Relaxed structures: SiC

Films of SiC with (11-20) faces were cut to different thicknesses. Hydrogen caps every broken bond. The in-plane lattice was held at the bulk's, and all atoms relaxed.

The (11-20) surface of SiC (P63mc), 4.6 Å film, hydrogen-capped, relaxed in PBEsol (VASP):
20
Lattice="5.0505 0 0 0 5.3305 0 0 0 18.4764" pbc="T T F"
H 2.983 1.594 6.472
H 0.457 3.737 6.472
H 0.28 1.394 6.821
H 2.805 3.937 6.821
C 0.644 0.873 7.728
Si 2.52 0.881 7.716
Si 5.045 4.449 7.716
C 3.169 4.458 7.728
Si 0.001 1.787 9.238
C 3.164 1.779 9.238
Si 2.526 3.544 9.238
C 0.638 3.552 9.238
C 0.644 0.873 10.748
C 3.169 4.458 10.748
Si 2.52 0.881 10.761
Si 5.045 4.449 10.761
H 0.28 1.394 11.655
H 2.805 3.937 11.655
H 2.983 1.594 12.005
H 0.457 3.737 12.005
